Computed properties of Pt7GeSi (P3m1)

The starting structure is that of Cu7Si2 (P-3m1), with half of the Si replaced by Ge and Cu replaced by Pt in one ordered arrangement.

How was it computed?
Structure relaxed by PBE in the program VASP. Relaxed separately: the machine-learned potential MACE-MPA-0.

Computing times, on virtual CPUs of a shared server
Method | k-points | One run
PBE (VASP) | 8×8×4 | 1.7 min on 2 CPUs
MACE-MPA-0 | n/a | under 1 s on 1 CPU
One run is the wall time to compute the 9-atom cell from scratch, at fixed geometry with those k-points, plus any analysis of its bands, orbitals and charges, which differs between methods.

A machine-learned potential finds that this structure, once disturbed, distorts and gains at least 43 meV per atom. The density of states is a broadened average over interpolated bands, and can be 20% or more from the value at the Fermi level itself.

What does the calculation predict?
Method | Formation energy (eV/atom) | Volume per atom (Å³) | Density of states at E_F (states/eV per atom)
PBE | −0.242 | 15.68 | 0.50
MACE-MPA-0 | −0.248 | 15.79 | n/a

It has no band gap in PBE, and the states at the Fermi level are mainly Pt d.

What is known of its stability?
At 0 K, MACE-MPA-0 finds it unstable against strain.

Where are the atoms?
The crystal is trigonal (P3m1). Its primitive cell in fractional coordinates:
a, b, c = 4.366, 4.366, 8.549 Å; α, β, γ = 90°, 90°, 120°
Si 0.6667 0.3333 0.1493
Ge 0.3333 0.6667 0.8088
Pt 0.3333 0.6667 0.1786
Pt 0.6667 0.3333 0.8613
Pt 0.3333 0.6667 0.5275
Pt 0.6667 0.3333 0.4311
Pt 0 0 0.3446
Pt 0 0 0.6756
Pt 0 0 0.0231